Tetragonal La2SiO5 from first principles

This crystal was modelled from Sc2SiO5 (I41/amd) by replacing Sc by La.

How was it computed?
Structure relaxed by r2SCAN in our DFT code. Also run on that structure: G0W0@PBEsol (VASP) and the hybrid HISS+SOC (our DFT code). Relaxed separately: PBEsol (our DFT code).

Computing times, on virtual CPUs of a shared AMD EPYC server
Method | k-points | One run
r2SCAN (our DFT code) | 5×5×5 | 62 s on 1 CPU
PBEsol (our DFT code) | 5×5×5 | 34 s on 1 CPU
mBEEF (VASP) | 5×5×5 | not given
mBJ (VASP) | 5×5×5 | not given
HSE06 (our DFT code) | 3×3×3 | 32 s on 2 CPUs
HISS+SOC (our DFT code) | 3×3×3 | 3.1 min on 4 CPUs
G0W0@PBEsol (VASP) | 2×2×2 | not given
evGW@r2SCAN (VASP) | 2×2×2 | not given
One run is the wall time to compute the 16-atom cell from scratch, at fixed geometry with those k-points, plus any analysis of its bands, orbitals and charges, which differs between methods.

A machine-learned potential finds that this structure, once disturbed, distorts and gains at least 82 meV per atom. The G0W0@PBEsol gap is rough, as its basis and k-mesh aren't fully converged. HISS is a doubly range-separated hybrid on PBE, with exact exchange only at middle range.

Where are the atoms?
Tetragonal, I41/amd (No. 141, origin choice 1), with a = 6.222 Å, c = 14.137 Å
O 4b (0, 0, 1/2), 16h (0.225, 0, 0.0636)
Si 4a (0, 0, 0)
La 8d (1/4, 0, 0.3750)

La has 6 O at 2.35 to 2.47 Å; Si has 4 O at 1.66 Å.

What does the calculation predict?
Property | Method and value
Band gap (eV) | r2SCAN gives 2.73, G0W0@PBEsol gives 4.03, PBEsol gives 2.26, HISS+SOC gives 4.44
Formation energy (eV/atom) | r2SCAN gives −3.306, PBEsol gives −3.114
Volume per atom (Å³) | r2SCAN gives 17.10, PBEsol gives 16.85
Bulk modulus (GPa) | PBEsol gives 125
Harmonic-mean electron mass (m_e) | r2SCAN gives 0.697, PBEsol gives 0.684
Harmonic-mean hole mass (m_e) | PBEsol gives 2.49

In r2SCAN the gap is direct; the valence edge is mainly O p; the conduction edge is mainly La d. evGW@r2SCAN tends to overestimate gaps. The self-consistent evGW@r2SCAN in the program VASP gives a band gap of 4.97 eV.

What has been measured?
A sample of this composition has been made, with a cell that fits P21/c (Fukuda et al., 2006).

What is known of its stability?
At 0 K, PBEsol finds it unstable, with imaginary vibration at the zone centre (down to 55i cm⁻¹).